Relaxed structures: BaSrTi2O6

Biaxial strain was applied to BaSrTi2O6 in the (010) plane. Positive strain is tensile. The atoms and the rest of the lattice relaxed, so that the only stress is the imposed one.

BaSrTi2O6 (Imm2), +1.2% biaxial strain in the (010) plane, relaxed in PBE (VASP):
{"group": "Imm2", "cell": {"a": 5.762, "b": 7.862, "c": 5.801}, "sites": [["Ba", "2a", 0, 0, 0.9935], ["O", "2a", 0, 0, 0.5153], ["O", "2b", 0, 0.5, 0.5247], ["O", "8e", 0.2435, 0.2496, 0.2681], ["Sr", "2b", 0, 0.5, 0.9791], ["Ti", "4d", 0, 0.2499, 0.4776]]}

BaSrTi2O6 (Imm2), +2.4% biaxial strain in the (010) plane, relaxed in PBE (VASP):
{"group": "Imm2", "cell": {"a": 5.83, "b": 7.801, "c": 5.87}, "sites": [["Ba", "2a", 0, 0, 0.9911], ["O", "2a", 0, 0, 0.5188], ["O", "2b", 0, 0.5, 0.5288], ["O", "8e", 0.2412, 0.2495, 0.2698], ["Sr", "2b", 0, 0.5, 0.9743], ["Ti", "4d", 0, 0.2499, 0.474]]}

BaSrTi2O6 (Imm2), +3.6% biaxial strain in the (010) plane, relaxed in PBE (VASP):
{"group": "Imm2", "cell": {"a": 5.899, "b": 7.74, "c": 5.939}, "sites": [["Ba", "2a", 0, 0, 0.9886], ["O", "2a", 0, 0, 0.523], ["O", "2b", 0, 0.5, 0.532], ["O", "8e", 0.2388, 0.2489, 0.2714], ["Sr", "2b", 0, 0.5, 0.9694], ["Ti", "4d", 0, 0.2498, 0.4707]]}

BaSrTi2O6 (Imm2), +3.6% biaxial strain in the (010) plane, other dimensions held, relaxed in PBE (VASP):
{"group": "Imm2", "cell": {"a": 5.899, "b": 7.924, "c": 5.939}, "sites": [["Ba", "2a", 0, 0, 0.988], ["O", "2a", 0, 0, 0.5214], ["O", "2b", 0, 0.5, 0.5262], ["O", "8e", 0.2399, 0.2473, 0.2739], ["Sr", "2b", 0, 0.5, 0.9661], ["Ti", "4d", 0, 0.2493, 0.4714]]}
